Relaxed structures: MgB4

In MgB4, one B atom in 32 (6-fold site) was replaced by P, S or As. All runs used one cell of 40 atoms, in which the atoms and the lattice relaxed.

P substituting for B (6-fold site) in MgB4 (Pnma), 1 in 32, relaxed in r2SCAN (doubtful):
40
Lattice="-5.4953 4.4356 -0.0104 5.4953 4.4356 0.0104 -0.0139 -4.4356 -7.4904" pbc="T T T"
B 1.966 -1.894 -7.03
B -3.529 -0.324 -7.04
B 2.005 -0.245 -7.021
B 2.005 2.463 -7.021
Mg -0.269 -1.165 -6.466
Mg -0.269 3.383 -6.466
B -4.352 1.109 -6.382
B 3.041 1.109 -6.392
P -2.401 1.109 -6.325
B 1.205 1.109 -6.346
B 3.968 1.109 -4.884
B 0.329 1.109 -4.823
Mg -3.044 3.519 -4.759
B 0.287 5.545 -4.845
B -1.47 1.109 -4.716
Mg 2.451 3.135 -4.749
B -0.672 -0.291 -4.215
B -0.672 2.508 -4.215
B 4.787 2.481 -4.218
B -0.708 4.173 -4.228
B -4.788 1.95 -3.27
B 0.707 4.703 -3.26
B 0.737 0.264 -3.241
B 0.737 1.953 -3.241
Mg -2.583 1.109 -2.704
Mg 3 1.109 -2.726
B -0.292 -1.11 -2.641
B -3.973 3.312 -2.599
B -0.292 3.328 -2.641
B 1.522 3.342 -2.589
B -1.22 3.311 -1.161
B 4.275 3.342 -1.15
Mg 0.203 1.109 -1.063
B -3.049 3.293 -1.116
B 2.447 3.36 -1.106
Mg 0.266 5.545 -1.032
B -2.027 4.692 -0.576
B -2.027 6.397 -0.576
B -2.039 1.944 -0.493
B 3.456 4.71 -0.483

P substituting for B (6-fold site) in MgB4 (Pnma), 1 in 32, relaxed in PBEsol:
40
Lattice="-5.4289 4.435 -0.0107 5.4289 4.435 0.0107 -0.0142 -4.435 -7.5291" pbc="T T T"
B 1.929 -1.899 -7.066
B -3.5 -0.318 -7.077
B 1.979 -0.244 -7.051
B 1.979 2.462 -7.051
Mg -0.313 -1.174 -6.504
Mg -0.313 3.391 -6.504
B -4.291 1.109 -6.396
P -2.344 1.109 -6.371
B 1.196 1.109 -6.357
B 3.02 1.109 -6.437
B 3.931 1.109 -4.932
B 0.306 5.544 -4.854
B -1.445 1.109 -4.751
B 0.343 1.109 -4.831
Mg 2.378 3.147 -4.771
Mg -3.051 3.505 -4.782
B -0.699 4.175 -4.254
B -0.662 -0.29 -4.24
B -0.662 2.507 -4.24
B 4.73 2.478 -4.243
B 0.728 0.263 -3.251
B -4.725 1.952 -3.283
B 0.728 1.954 -3.251
B 0.704 4.701 -3.273
Mg 3.013 1.109 -2.756
B -0.306 -1.112 -2.671
Mg -2.504 1.109 -2.714
B -0.306 3.329 -2.671
B -3.931 3.313 -2.593
B 1.498 3.34 -2.582
B -1.215 3.311 -1.189
B 4.214 3.342 -1.178
Mg 0.249 1.109 -1.065
B -3.03 3.291 -1.106
B 2.399 3.361 -1.095
Mg 0.301 5.544 -1.031
B -2.011 4.688 -0.588
B -2.011 6.399 -0.588
B -2.01 1.945 -0.498
B 3.419 4.707 -0.487

P substituting for B (6-fold site) in MgB4 (Pnma), 1 in 32, relaxed in r2SCAN+D3(BJ)-ATM:
40
Lattice="-5.466 4.4239 -0.0104 5.466 4.4239 0.0104 -0.014 -4.4239 -7.4778" pbc="T T T"
B 1.952 -1.89 -7.019
B -3.514 -0.322 -7.029
B 1.991 -0.245 -7.009
B 1.991 2.457 -7.009
Mg -0.277 -1.163 -6.454
Mg -0.277 3.375 -6.454
B -4.332 1.106 -6.371
B 3.026 1.106 -6.382
P -2.385 1.106 -6.316
B 1.195 1.106 -6.334
B 3.945 1.106 -4.877
B 0.328 1.106 -4.813
Mg -3.034 3.505 -4.753
B 0.288 5.53 -4.836
B -1.466 1.106 -4.708
Mg 2.432 3.131 -4.742
B -0.671 -0.29 -4.208
B -0.671 2.502 -4.208
B 4.759 2.474 -4.21
B -0.707 4.162 -4.221
B -4.759 1.945 -3.266
B 0.707 4.69 -3.255
B 0.735 0.264 -3.236
B 0.735 1.948 -3.236
Mg -2.559 1.106 -2.696
Mg 2.992 1.106 -2.723
B -0.292 -1.107 -2.637
B -3.949 3.303 -2.594
B -0.292 3.319 -2.637
B 1.517 3.333 -2.584
B -1.211 3.303 -1.16
Mg 0.211 1.106 -1.061
B -3.034 3.284 -1.113
B 4.255 3.333 -1.149
B 2.432 3.352 -1.102
Mg 0.271 5.53 -1.031
B -2.014 4.679 -0.576
B -2.014 6.38 -0.576
B -2.025 1.939 -0.491
B 3.441 4.697 -0.48

P substituting for B (6-fold site) in MgB4 (Pnma), 1 in 32, relaxed in HSE06:
40
Lattice="-5.4673 4.4336 -0.0164 5.4673 4.4336 0.0164 -0.022 -4.4336 -7.4873" pbc="T T T"
B 1.946 -1.893 -7.022
B -3.521 -0.324 -7.038
B 1.984 -0.245 -7.015
B 1.984 2.462 -7.015
Mg -0.301 -1.176 -6.465
Mg -0.301 3.393 -6.465
B -4.329 1.108 -6.379
B 3.025 1.108 -6.392
P -2.386 1.108 -6.329
B 1.199 1.108 -6.336
B 3.95 1.108 -4.886
B 0.329 1.108 -4.817
Mg -3.054 3.522 -4.76
B 0.288 5.542 -4.839
B -1.457 1.108 -4.723
Mg 2.414 3.129 -4.744
B -0.673 -0.288 -4.211
B -0.673 2.505 -4.211
B 4.76 2.477 -4.208
B -0.707 4.173 -4.224
B -4.762 1.953 -3.278
B 0.705 4.698 -3.262
B 0.729 0.262 -3.242
B 0.729 1.955 -3.242
Mg -2.552 1.108 -2.707
Mg 3.004 1.108 -2.724
B -0.299 -1.11 -2.645
B -3.96 3.312 -2.595
B -0.299 3.327 -2.645
B 1.507 3.339 -2.579
B -1.225 3.309 -1.169
B 4.243 3.341 -1.153
Mg 0.224 1.108 -1.062
B -3.039 3.291 -1.115
B 2.428 3.359 -1.099
Mg 0.285 5.542 -1.028
B -2.022 4.686 -0.574
B -2.022 6.398 -0.574
B -2.029 1.943 -0.495
B 3.438 4.707 -0.479

S substituting for B (6-fold site) in MgB4 (Pnma), 1 in 32, relaxed in r2SCAN:
40
Lattice="-5.399 4.4049 -0.1132 5.399 4.4049 0.1132 -0.1571 -4.4049 -7.7968" pbc="T T T"
B -3.671 -0.321 -7.546
B 1.728 -1.881 -7.433
B 1.82 -0.25 -7.264
B 1.82 2.453 -7.264
Mg -0.515 -0.992 -6.764
Mg -0.515 3.194 -6.764
B -4.195 1.101 -6.646
B 2.876 1.101 -6.636
B 1.049 1.101 -6.513
S -2.215 1.101 -6.207
B 3.855 1.101 -5.101
Mg -3.181 3.38 -5.074
B 0.251 5.506 -5.067
Mg 2.218 3.227 -4.961
B 0.3 1.101 -4.875
B -1.483 1.101 -4.584
B -0.766 -1.934 -4.444
B -0.766 4.137 -4.444
B -0.698 -0.275 -4.237
B -0.698 2.478 -4.237
B -4.747 1.93 -3.562
B 0.652 4.677 -3.449
B 0.734 0.237 -3.299
B 0.734 1.965 -3.299
Mg 2.972 1.101 -2.935
B -0.322 -1.146 -2.765
B -3.938 3.21 -2.794
B -0.322 3.349 -2.765
Mg -2.596 1.101 -2.703
B 1.461 3.397 -2.681
B -3.084 3.179 -1.255
B -1.256 3.353 -1.305
B 4.143 3.254 -1.192
Mg 0.341 1.101 -1.052
B 2.315 3.428 -1.142
Mg 0.1 5.506 -1.103
B -2.22 4.662 -0.847
B -2.22 6.35 -0.847
B -1.948 1.953 -0.552
B 3.451 4.654 -0.439

S substituting for B (6-fold site) in MgB4 (Pnma), 1 in 32, relaxed in PBEsol:
40
Lattice="-5.3267 4.4065 -0.1019 5.3267 4.4065 0.1019 -0.1382 -4.4065 -7.8199" pbc="T T T"
B -3.583 -0.314 -7.535
B 1.744 -1.89 -7.433
B 1.819 -0.249 -7.28
B 1.819 2.452 -7.28
Mg -0.516 -1.037 -6.795
Mg -0.516 3.24 -6.795
B 2.87 1.102 -6.669
B -4.119 1.102 -6.644
B 1.055 1.102 -6.517
S -2.153 1.102 -6.283
B 3.818 1.102 -5.141
Mg -3.147 3.382 -5.065
B 0.279 5.508 -5.062
Mg 2.179 3.228 -4.963
B 0.305 1.102 -4.892
B -1.484 1.102 -4.634
B -0.75 -1.939 -4.461
B -0.75 4.142 -4.461
B -0.693 -0.275 -4.272
B -0.693 2.479 -4.272
B -4.68 1.932 -3.552
B 0.646 4.678 -3.45
B 0.718 0.239 -3.311
B 0.718 1.964 -3.311
Mg 2.973 1.102 -2.951
B -0.338 -1.144 -2.793
B -3.891 3.216 -2.773
B -0.338 3.347 -2.793
Mg -2.519 1.102 -2.706
B 1.436 3.394 -2.671
B -1.243 3.35 -1.324
B -3.057 3.177 -1.23
B 4.084 3.259 -1.222
Mg 0.393 1.102 -1.058
B 2.27 3.433 -1.128
Mg 0.14 5.508 -1.075
B -2.192 4.665 -0.853
B -2.192 6.351 -0.853
B -1.914 1.954 -0.548
B 3.413 4.655 -0.446

S substituting for B (6-fold site) in MgB4 (Pnma), 1 in 32, relaxed in r2SCAN+D3(BJ)-ATM:
40
Lattice="-5.3642 4.3937 -0.1097 5.3642 4.3937 0.1097 -0.1512 -4.3937 -7.7886" pbc="T T T"
B -3.64 -0.319 -7.531
B 1.724 -1.878 -7.422
B 1.812 -0.249 -7.256
B 1.812 2.446 -7.256
Mg -0.514 -0.998 -6.758
Mg -0.514 3.194 -6.758
B -4.166 1.098 -6.634
B 2.867 1.098 -6.631
B 1.045 1.098 -6.504
S -2.196 1.098 -6.211
B 3.831 1.098 -5.101
Mg -3.162 3.37 -5.064
B 0.257 5.492 -5.058
Mg 2.202 3.22 -4.954
B 0.301 1.098 -4.871
B -1.482 1.098 -4.586
B -0.763 -1.93 -4.44
B -0.763 4.127 -4.44
B -0.697 -0.275 -4.237
B -0.697 2.472 -4.237
B -4.713 1.925 -3.554
B 0.651 4.665 -3.444
B 0.73 0.237 -3.296
B 0.73 1.96 -3.296
Mg 2.966 1.098 -2.934
B -0.324 -1.144 -2.765
B -3.91 3.202 -2.787
B -0.324 3.34 -2.765
Mg -2.566 1.098 -2.696
B 1.454 3.388 -2.677
B -1.245 3.345 -1.305
B -3.067 3.169 -1.249
B 4.119 3.246 -1.195
Mg 0.356 1.098 -1.053
B 2.297 3.422 -1.139
Mg 0.112 5.492 -1.096
B -2.206 4.651 -0.847
B -2.206 6.333 -0.847
B -1.93 1.949 -0.549
B 3.434 4.642 -0.439

As substituting for B (6-fold site) in MgB4 (Pnma), 1 in 32, relaxed in r2SCAN:
40
Lattice="-5.5235 4.4473 -0.0307 5.5235 4.4473 0.0307 -0.0409 -4.4473 -7.5418" pbc="T T T"
B 1.902 -1.892 -7.112
B -3.622 -0.332 -7.143
B 1.98 -0.246 -7.065
B 1.98 2.47 -7.065
Mg -0.305 -1.194 -6.513
B -4.428 1.112 -6.466
Mg -0.305 3.418 -6.513
B 1.185 1.112 -6.382
B 3.03 1.112 -6.429
As -2.373 1.112 -6.313
B 3.974 1.112 -4.905
B 0.262 5.559 -4.888
Mg 2.404 -0.864 -4.781
B 0.35 1.112 -4.823
Mg 2.404 3.088 -4.781
B -1.436 1.112 -4.61
B -0.717 4.181 -4.256
B -0.649 -0.298 -4.219
B -0.649 2.521 -4.219
B 4.807 2.49 -4.225
B -4.82 1.953 -3.318
B 0.704 4.719 -3.288
B 0.76 0.262 -3.246
B 0.76 1.962 -3.246
Mg 3.016 1.112 -2.757
B -0.286 -1.118 -2.657
Mg -2.641 1.112 -2.7
B -0.286 3.342 -2.657
B -3.997 3.304 -2.631
B 1.527 3.367 -2.6
B -1.227 3.321 -1.183
B 4.296 3.35 -1.153
Mg 0.185 1.112 -1.088
B -3.07 3.289 -1.142
B 2.454 3.382 -1.111
Mg 0.247 5.559 -1.035
B -2.062 4.698 -0.648
B -2.062 6.42 -0.648
B -2.052 1.949 -0.509
B 3.471 4.722 -0.478

As substituting for B (6-fold site) in MgB4 (Pnma), 1 in 32, relaxed in PBEsol:
40
Lattice="-5.4537 4.4455 -0.0321 5.4537 4.4455 0.0321 -0.042 -4.4455 -7.5858" pbc="T T T"
B 1.869 -1.898 -7.153
B -3.584 -0.325 -7.185
B 1.952 -0.245 -7.097
B 1.952 2.468 -7.097
Mg -0.346 -1.213 -6.556
Mg -0.346 3.436 -6.556
B -4.359 1.111 -6.486
B 3.006 1.111 -6.476
As -2.299 1.111 -6.37
B 1.173 1.111 -6.395
B 3.935 1.111 -4.96
B 0.284 5.557 -4.9
Mg 2.335 -0.891 -4.804
B 0.359 1.111 -4.834
Mg 2.335 3.113 -4.804
B -1.418 1.111 -4.643
B 4.744 2.485 -4.253
B -0.709 4.183 -4.285
B -0.64 -0.298 -4.249
B -0.64 2.52 -4.249
B 0.749 0.261 -3.258
B -4.755 1.953 -3.335
B 0.749 1.962 -3.258
B 0.698 4.715 -3.303
Mg 3.026 1.111 -2.796
B -0.302 -1.119 -2.69
Mg -2.568 1.111 -2.705
B -0.302 3.342 -2.69
B -3.954 3.304 -2.627
B 1.499 3.364 -2.595
B -1.223 3.319 -1.214
B 4.231 3.349 -1.182
Mg 0.235 1.111 -1.088
B -3.051 3.283 -1.132
B 2.402 3.385 -1.1
Mg 0.276 5.557 -1.032
B -2.052 4.695 -0.67
B -2.052 6.419 -0.67
B -2.023 1.951 -0.511
B 3.431 4.717 -0.479

As substituting for B (6-fold site) in MgB4 (Pnma), 1 in 32, relaxed in r2SCAN+D3(BJ)-ATM:
40
Lattice="-5.495 4.4357 -0.0305 5.495 4.4357 0.0305 -0.0405 -4.4357 -7.5276" pbc="T T T"
B 1.888 -1.888 -7.101
B -3.607 -0.33 -7.131
B 1.967 -0.246 -7.051
B 1.967 2.464 -7.051
Mg -0.311 -1.191 -6.5
B -4.408 1.109 -6.454
Mg -0.311 3.409 -6.5
B 1.175 1.109 -6.369
B 3.015 1.109 -6.417
As -2.358 1.109 -6.303
B 3.952 1.109 -4.898
B 0.263 5.545 -4.879
Mg 2.39 -0.868 -4.773
B 0.347 1.109 -4.813
Mg 2.39 3.086 -4.773
B -1.434 1.109 -4.602
B -0.65 -0.297 -4.211
B -0.65 2.515 -4.211
B 4.778 2.483 -4.217
B -0.717 4.171 -4.248
B -4.791 1.948 -3.314
B 0.704 4.706 -3.283
B 0.758 0.261 -3.24
B 0.758 1.957 -3.24
Mg 3.008 1.109 -2.753
B -0.285 -1.115 -2.653
Mg -2.62 1.109 -2.69
B -0.285 3.333 -2.653
B -3.973 3.296 -2.626
B 1.522 3.358 -2.595
B -1.218 3.312 -1.181
B 4.277 3.341 -1.151
Mg 0.192 1.109 -1.085
B -3.055 3.279 -1.139
B 2.44 3.374 -1.108
Mg 0.251 5.545 -1.035
B -2.05 4.686 -0.648
B -2.05 6.403 -0.648
B -2.038 1.944 -0.506
B 3.457 4.71 -0.475

As substituting for B (6-fold site) in MgB4 (Pnma), 1 in 32, relaxed in HSE06:
40
Lattice="-5.5003 4.4472 -0.0347 5.5003 4.4472 0.0347 -0.0462 -4.4472 -7.5278" pbc="T T T"
B 1.89 -1.893 -7.097
B -3.61 -0.331 -7.132
B 1.966 -0.245 -7.053
B 1.966 2.469 -7.053
Mg -0.327 -1.207 -6.498
B -4.41 1.112 -6.456
Mg -0.327 3.43 -6.498
B 1.183 1.112 -6.366
B 3.018 1.112 -6.42
As -2.368 1.112 -6.303
B 3.959 1.112 -4.896
B 0.263 5.559 -4.876
Mg 2.375 -0.852 -4.768
B 0.351 1.112 -4.814
Mg 2.375 3.076 -4.768
B -1.422 1.112 -4.617
B -0.648 -0.297 -4.211
B -0.648 2.521 -4.211
B 4.785 2.488 -4.21
B -0.715 4.183 -4.245
B -4.798 1.954 -3.32
B 0.702 4.716 -3.285
B 0.751 0.261 -3.242
B 0.751 1.963 -3.242
B -0.291 -1.12 -2.656
Mg -2.614 1.112 -2.705
Mg 3.019 1.112 -2.747
B -0.291 3.343 -2.656
B -3.985 3.306 -2.625
B 1.516 3.364 -2.59
B -1.233 3.321 -1.186
B 4.267 3.35 -1.152
Mg 0.197 1.112 -1.088
B -3.062 3.288 -1.139
B 2.438 3.383 -1.105
Mg 0.264 5.559 -1.032
B -2.06 4.696 -0.637
B -2.06 6.422 -0.637
B -2.046 1.948 -0.51
B 3.454 4.723 -0.476
